Cubic V3CdN from first principles

V3CdN was derived from Ni3CdN (Pm-3m) by replacing Ni by V.

Method
Structure relaxed by PBE in the program VASP. Relaxed separately: the machine-learned potential SevenNet-0 and r2SCAN (VASP).

Computing times, on virtual CPUs of a shared server
Method | k-points | One run
PBE (VASP) | 9×9×9 | 2.7 min on 1 CPU
r2SCAN (VASP) | 9×9×9 | 3.1 min on 4 CPUs
SevenNet-0 | n/a | under 1 s on 1 CPU
One run is the wall time to compute the 5-atom cell from scratch, at fixed geometry with those k-points, plus any analysis of its bands, orbitals and charges, which differs between methods.

The plasma energy is the unscreened one, from the bands' slopes on the Fermi surface, which was sampled on a fine grid of its own, and not on the k-mesh. It is not the plasmon's energy, which is shifted by transitions between bands. Among metals that have been measured, Drude fits to optical data mostly come within 10% of such values for simple and noble metals. They are up to about 40% lower for transition metals and their compounds, and lower still for strongly correlated ones. The spins were started parallel, and another order may lie lower.

Structure
data_V3CdN
_symmetry_space_group_name_H-M 'Pm-3m'
_symmetry_Int_Tables_number 221
_cell_length_a 4.02
_cell_length_b 4.02
_cell_length_c 4.02
_cell_angle_alpha 90
_cell_angle_beta 90
_cell_angle_gamma 90
loop_
_atom_site_label
_atom_site_fract_x
_atom_site_fract_y
_atom_site_fract_z
N1 0.5 0.5 0.5
V1 0 0.5 0.5
Cd1 0 0 0

Stability
At 0 K, SevenNet-0 finds it unstable, with imaginary vibration in a supercell of 40 atoms (down to 56i cm⁻¹).

Properties
Formation energy (eV/atom): PBE gives −0.372, SevenNet-0 gives −0.453
Spin moment per atom (μB): PBE gives 0.26, r2SCAN gives 0.77
Volume per atom (Å³): PBE gives 13.00, SevenNet-0 gives 12.68
Drude plasma energy (mean over directions), in eV: PBE gives 3.16

It has no band gap in PBE, and the states at the Fermi level are mainly V d. In ABINIT, PBE gives a spin moment per atom of 0.32 μB. PBEsol in the program Quantum ESPRESSO disagrees on the spin moment per atom, giving 0.01 μB.